Relaxed structures: RbMgBiCl6

In RbMgBiCl6 at 3 GPa, every Rb atom was replaced by K or Cs. Each began in the structure of RbMgBiCl6, and the atoms and the lattice relaxed at 3 GPa within its symmetry.

RbMgBiCl6 (P312), at 3 GPa, relaxed in N12 (VASP):
{"group": "P312", "cell": {"a": 6.731, "c": 6.306}, "sites": [["Bi", "1f", "2/3", "1/3", 0.5], ["Cl", "6l", 0.3085, 0.0364, 0.2662], ["Mg", "1b", 0, 0, 0.5], ["Rb", "1c", "1/3", "2/3", 0]]}

RbMgBiCl6 (P312), at 3 GPa, relaxed in vdW-DF-C09 (SIESTA):
{"group": "P312", "cell": {"a": 6.798, "c": 6.066}, "sites": [["Bi", "1f", "2/3", "1/3", 0.5], ["Cl", "6l", 0.3081, 0.0399, 0.2508], ["Mg", "1b", 0, 0, 0.5], ["Rb", "1c", "1/3", "2/3", 0]]}

KMgBiCl6 (P312), at 3 GPa, relaxed in HSE06 (VASP):
{"group": "P312", "cell": {"a": 6.716, "c": 6.17}, "sites": [["Bi", "1f", "2/3", "1/3", 0.5], ["Cl", "6l", 0.3091, 0.0261, 0.2627], ["K", "1c", "1/3", "2/3", 0], ["Mg", "1b", 0, 0, 0.5]]}

KMgBiCl6 (P312), at 3 GPa, relaxed in PBEsol (GPAW):
{"group": "P312", "cell": {"a": 6.675, "c": 6.024}, "sites": [["Bi", "1f", "2/3", "1/3", 0.5], ["Cl", "6l", 0.3085, 0.0263, 0.256], ["K", "1c", "1/3", "2/3", 0], ["Mg", "1b", 0, 0, 0.5]]}

KMgBiCl6 (P312), at 3 GPa, relaxed in r2SCAN (VASP):
{"group": "P312", "cell": {"a": 6.711, "c": 6.095}, "sites": [["Bi", "1f", "2/3", "1/3", 0.5], ["Cl", "6l", 0.3081, 0.0248, 0.2594], ["K", "1c", "1/3", "2/3", 0], ["Mg", "1b", 0, 0, 0.5]]}

KMgBiCl6 (P312), at 3 GPa, relaxed in LDA (Quantum ESPRESSO):
{"group": "P312", "cell": {"a": 6.615, "c": 5.853}, "sites": [["Bi", "1f", "2/3", "1/3", 0.5], ["Cl", "6l", 0.3068, 0.025, 0.251], ["K", "1c", "1/3", "2/3", 0], ["Mg", "1b", 0, 0, 0.5]]}

CsMgBiCl6 (P312), at 3 GPa, relaxed in HSE06 (VASP):
{"group": "P312", "cell": {"a": 6.828, "c": 6.601}, "sites": [["Bi", "1f", "2/3", "1/3", 0.5], ["Cl", "6l", 0.3107, 0.0523, 0.271], ["Cs", "1c", "1/3", "2/3", 0], ["Mg", "1b", 0, 0, 0.5]]}

CsMgBiCl6 (P312), at 3 GPa, relaxed in PBEsol (GPAW):
{"group": "P312", "cell": {"a": 6.796, "c": 6.4}, "sites": [["Bi", "1f", "2/3", "1/3", 0.5], ["Cl", "6l", 0.3104, 0.0576, 0.2611], ["Cs", "1c", "1/3", "2/3", 0], ["Mg", "1b", 0, 0, 0.5]]}

CsMgBiCl6 (P312), at 3 GPa, relaxed in r2SCAN (VASP):
{"group": "P312", "cell": {"a": 6.841, "c": 6.498}, "sites": [["Bi", "1f", "2/3", "1/3", 0.5], ["Cl", "6l", 0.3101, 0.0565, 0.2654], ["Cs", "1c", "1/3", "2/3", 0], ["Mg", "1b", 0, 0, 0.5]]}

CsMgBiCl6 (P312), at 3 GPa, relaxed in N12 (VASP):
{"group": "P312", "cell": {"a": 6.781, "c": 6.612}, "sites": [["Bi", "1f", "2/3", "1/3", 0.5], ["Cl", "6l", 0.3092, 0.0491, 0.2737], ["Cs", "1c", "1/3", "2/3", 0], ["Mg", "1b", 0, 0, 0.5]]}

CsMgBiCl6 (P312), at 3 GPa, relaxed in LDA (Quantum ESPRESSO):
{"group": "P312", "cell": {"a": 6.736, "c": 6.219}, "sites": [["Bi", "1f", "2/3", "1/3", 0.5], ["Cl", "6l", 0.309, 0.0596, 0.2548], ["Cs", "1c", "1/3", "2/3", 0], ["Mg", "1b", 0, 0, 0.5]]}

CsMgBiCl6 (P312), at 3 GPa, relaxed in vdW-DF-C09 (SIESTA):
{"group": "P312", "cell": {"a": 6.849, "c": 6.258}, "sites": [["Bi", "1f", "2/3", "1/3", 0.5], ["Cl", "6l", 0.3095, 0.0603, 0.2511], ["Cs", "1c", "1/3", "2/3", 0], ["Mg", "1b", 0, 0, 0.5]]}
